Relaxed structures: IrSb2

Films of IrSb2 with (001) faces were cut to different thicknesses. Each has the bulk's composition, and bare surfaces. The in-plane lattice was held at the bulk's, and all atoms relaxed.

The (001) surface of IrSb2 (P21/c), 6.1 Å film, relaxed in r2SCAN (VASP):
12
Lattice="6.6483 0 0 0 6.5915 0 0 0 17.6194" pbc="T T F"
Sb 5.014 4.996 6.679
Sb 1.63 3.739 7.197
Sb 3.047 0.474 7.374
Sb 6.254 1.791 7.573
Ir 0.601 6.031 7.686
Ir 3.958 2.952 8.104
Ir 6.465 3.639 9.515
Ir 3.174 0.56 9.933
Sb 4.169 4.801 10.046
Sb 0.728 6.117 10.246
Sb 2.145 2.853 10.422
Sb 5.409 1.595 10.94

The (001) surface of IrSb2 (P21/c), 6.1 Å film, relaxed in PBEsol (VASP):
12
Lattice="6.608 0 0 0 6.5606 0 0 0 17.6194" pbc="T T F"
Sb 5.043 4.901 6.75
Sb 1.651 3.711 7.203
Sb 3.046 0.443 7.337
Sb 6.219 1.762 7.568
Ir 0.63 6.003 7.724
Ir 3.924 2.89 8.17
Ir 6.436 3.67 9.449
Ir 3.122 0.558 9.896
Sb 4.141 4.799 10.052
Sb 0.706 6.117 10.283
Sb 2.101 2.85 10.416
Sb 5.317 1.659 10.869

The (001) surface of IrSb2 (P21/c), 9.1 Å film, relaxed in r2SCAN (VASP):
18
Lattice="6.6483 0 0 0 6.5915 0 0 0 20.6593" pbc="T T F"
Sb 1.957 4.226 6.737
Sb 5.134 5.658 6.874
Ir 0.859 6.52 7.228
Sb 6.605 2.343 7.565
Ir 4.202 3.382 7.628
Sb 3.198 0.917 7.943
Sb 0.574 5.67 9.641
Ir 6.141 3.291 10.047
Sb 3.694 4.22 9.959
Ir 2.845 6.586 10.613
Sb 5.292 0.924 10.7
Sb 1.764 2.375 11.019
Sb 5.788 4.213 12.716
Ir 4.785 0.086 13.031
Sb 2.381 5.639 13.095
Ir 1.479 3.224 13.431
Sb 3.852 2.362 13.785
Sb 0.381 0.931 13.922

The (001) surface of IrSb2 (P21/c), 9.1 Å film, relaxed in PBEsol (VASP):
18
Lattice="6.608 0 0 0 6.5606 0 0 0 20.6593" pbc="T T F"
Sb 1.977 4.213 6.778
Sb 5.126 5.627 6.927
Ir 0.884 6.494 7.235
Sb 6.591 2.327 7.564
Ir 4.207 3.354 7.663
Sb 3.195 0.92 7.983
Sb 0.583 5.635 9.642
Ir 6.105 3.282 10.033
Sb 3.667 4.206 9.983
Ir 2.826 0.001 10.627
Sb 5.264 0.925 10.676
Sb 1.741 2.355 11.018
Sb 5.737 4.2 12.676
Ir 4.725 0.074 12.996
Sb 2.341 5.607 13.095
Ir 1.439 3.213 13.425
Sb 3.805 2.347 13.732
Sb 0.347 0.933 13.882

The (001) surface of IrSb2 (P21/c), 12.2 Å film, relaxed in r2SCAN (VASP):
24
Lattice="6.6483 0 0 0 6.5915 0 0 0 23.6993" pbc="T T F"
Sb 1.929 4.205 6.739
Sb 5.119 5.636 6.874
Ir 0.841 6.502 7.224
Sb 6.579 2.317 7.573
Ir 4.183 3.361 7.618
Sb 3.178 0.905 7.928
Sb 0.532 5.67 9.635
Sb 3.643 4.211 9.928
Ir 6.105 3.279 10.061
Ir 2.823 0.005 10.576
Sb 5.271 0.899 10.726
Sb 1.751 2.403 11.094
Sb 5.798 4.188 12.605
Sb 2.279 5.692 12.974
Ir 4.726 6.586 13.123
Ir 1.445 3.312 13.639
Sb 3.906 2.381 13.771
Sb 0.369 0.921 14.065
Sb 4.372 5.687 15.771
Ir 3.366 3.231 16.081
Sb 0.971 4.274 16.126
Ir 0.06 0.089 16.475
Sb 2.431 0.956 16.825
Sb 5.62 2.387 16.96

The (001) surface of IrSb2 (P21/c), 12.2 Å film, relaxed in PBEsol (VASP):
24
Lattice="6.608 0 0 0 6.5606 0 0 0 23.6993" pbc="T T F"
Sb 1.964 4.189 6.788
Sb 5.125 5.606 6.929
Ir 0.881 6.473 7.243
Sb 6.579 2.299 7.59
Ir 4.202 3.336 7.663
Sb 3.191 0.907 7.977
Sb 0.555 5.632 9.647
Sb 3.63 4.196 9.962
Ir 6.084 3.265 10.058
Ir 2.818 0.013 10.601
Sb 5.257 0.897 10.715
Sb 1.742 2.384 11.112
Sb 5.762 4.176 12.587
Sb 2.246 5.663 12.984
Ir 4.685 6.548 13.098
Ir 1.42 3.296 13.641
Sb 3.873 2.365 13.737
Sb 0.341 0.929 14.052
Sb 4.313 5.653 15.722
Ir 3.302 3.225 16.036
Sb 0.925 4.262 16.109
Ir 0.015 0.087 16.456
Sb 2.379 0.955 16.77
Sb 5.54 2.372 16.911
